Relaxed structures: SnPtSe4

In SnPtSe4, every Se atom was replaced by S or Te. Each began in the structure of SnPtSe4, and the atoms and the lattice relaxed within its symmetry.

SnPtSe4 (Imma), relaxed in r2SCAN (VASP):
{"group": "Imma", "cell": {"a": 7.503, "b": 7.698, "c": 10.626}, "sites": [["Pt", "4d", 0.25, 0.25, 0.75], ["Se", "8h", 0, 0.0305, 0.7477], ["Se", "8i", 0.2451, 0.25, 0.5118], ["Sn", "4a", 0, 0, 0]]}

SnPtSe4 (Imma), relaxed in PBEsol (VASP):
{"group": "Imma", "cell": {"a": 7.456, "b": 7.642, "c": 10.539}, "sites": [["Pt", "4d", 0.25, 0.25, 0.75], ["Se", "8h", 0, 0.0306, 0.7462], ["Se", "8i", 0.242, 0.25, 0.5114], ["Sn", "4a", 0, 0, 0]]}

SnPtSe4 (Imma), relaxed in SG4 (VASP):
{"group": "Imma", "cell": {"a": 7.449, "b": 7.621, "c": 10.515}, "sites": [["Pt", "4d", 0.25, 0.25, 0.75], ["Se", "8h", 0, 0.0306, 0.746], ["Se", "8i", 0.242, 0.25, 0.5113], ["Sn", "4a", 0, 0, 0]]}

SnPtSe4 (Imma), relaxed in SCAN (VASP):
{"group": "Imma", "cell": {"a": 7.451, "b": 7.682, "c": 10.594}, "sites": [["Pt", "4d", 0.25, 0.25, 0.75], ["Se", "8h", 0, 0.0321, 0.7473], ["Se", "8i", 0.2436, 0.25, 0.5131], ["Sn", "4a", 0, 0, 0]]}

SnPtS4 (Imma), relaxed in r2SCAN (VASP):
{"group": "Imma", "cell": {"a": 7.146, "b": 7.352, "c": 10.159}, "sites": [["Pt", "4d", 0.25, 0.25, 0.75], ["S", "8h", 0, 0.0324, 0.7496], ["S", "8i", 0.2483, 0.25, 0.5135], ["Sn", "4a", 0, 0, 0]]}

SnPtS4 (Imma), relaxed in SG4 (VASP):
{"group": "Imma", "cell": {"a": 7.103, "b": 7.299, "c": 10.087}, "sites": [["Pt", "4d", 0.25, 0.25, 0.75], ["S", "8h", 0, 0.0337, 0.7486], ["S", "8i", 0.2461, 0.25, 0.514], ["Sn", "4a", 0, 0, 0]]}

SnPtS4 (Imma), relaxed in SCAN (VASP):
{"group": "Imma", "cell": {"a": 7.1, "b": 7.336, "c": 10.133}, "sites": [["Pt", "4d", 0.25, 0.25, 0.75], ["S", "8h", 0, 0.0337, 0.7494], ["S", "8i", 0.247, 0.25, 0.5145], ["Sn", "4a", 0, 0, 0]]}

SnPtTe4 (Imma), relaxed in r2SCAN (VASP):
{"group": "Imma", "cell": {"a": 8.071, "b": 8.304, "c": 11.425}, "sites": [["Pt", "4d", 0.25, 0.25, 0.75], ["Sn", "4a", 0, 0, 0], ["Te", "8h", 0, 0.0326, 0.7463], ["Te", "8i", 0.2411, 0.25, 0.5117]]}

SnPtTe4 (Imma), relaxed in PBEsol (VASP):
{"group": "Imma", "cell": {"a": 7.867, "b": 8.168, "c": 11.317}, "sites": [["Pt", "4d", 0.25, 0.25, 0.75], ["Sn", "4a", 0, 0, 0], ["Te", "8h", 0, 0.0269, 0.744], ["Te", "8i", 0.2307, 0.25, 0.5118]]}

SnPtTe4 (Imma), relaxed in SG4 (VASP):
{"group": "Imma", "cell": {"a": 7.838, "b": 8.092, "c": 11.245}, "sites": [["Pt", "4d", 0.25, 0.25, 0.75], ["Sn", "4a", 0, 0, 0], ["Te", "8h", 0, 0.0248, 0.743], ["Te", "8i", 0.2289, 0.25, 0.5108]]}

SnPtTe4 (Imma), relaxed in SCAN (VASP):
{"group": "Imma", "cell": {"a": 7.941, "b": 8.296, "c": 11.433}, "sites": [["Pt", "4d", 0.25, 0.25, 0.75], ["Sn", "4a", 0, 0, 0], ["Te", "8h", 0, 0.0342, 0.7458], ["Te", "8i", 0.2363, 0.25, 0.5153]]}

SnPtS4 (Imma), held on the lattice of SnPtSe4, relaxed in r2SCAN (VASP):
{"group": "Imma", "cell": {"a": 7.503, "b": 7.698, "c": 10.627}, "sites": [["Pt", "4d", 0.25, 0.25, 0.75], ["S", "8h", 0, 0.0472, 0.7542], ["S", "8i", 0.2405, 0.25, 0.9785], ["Sn", "4a", 0, 0, 0]]}

SnPtS4 (Imma), held on the lattice of SnPtSe4, relaxed in PBEsol (VASP):
{"group": "Imma", "cell": {"a": 7.457, "b": 7.645, "c": 10.538}, "sites": [["Pt", "4d", 0.25, 0.25, 0.75], ["S", "8h", 0, 0.0486, 0.7531], ["S", "8i", 0.2426, 0.25, 0.9782], ["Sn", "4a", 0, 0, 0]]}

SnPtS4 (Imma), held on the lattice of SnPtSe4, relaxed in SG4 (VASP):
{"group": "Imma", "cell": {"a": 7.449, "b": 7.622, "c": 10.514}, "sites": [["Pt", "4d", 0.25, 0.25, 0.75], ["S", "8h", 0, 0.0488, 0.7533], ["S", "8i", 0.2421, 0.25, 0.9782], ["Sn", "4a", 0, 0, 0]]}

SnPtS4 (Imma), held on the lattice of SnPtSe4, relaxed in SCAN (VASP):
{"group": "Imma", "cell": {"a": 7.454, "b": 7.684, "c": 10.589}, "sites": [["Pt", "4d", 0.25, 0.25, 0.75], ["S", "8h", 0, 0.0484, 0.7535], ["S", "8i", 0.2422, 0.25, 0.9776], ["Sn", "4a", 0, 0, 0]]}
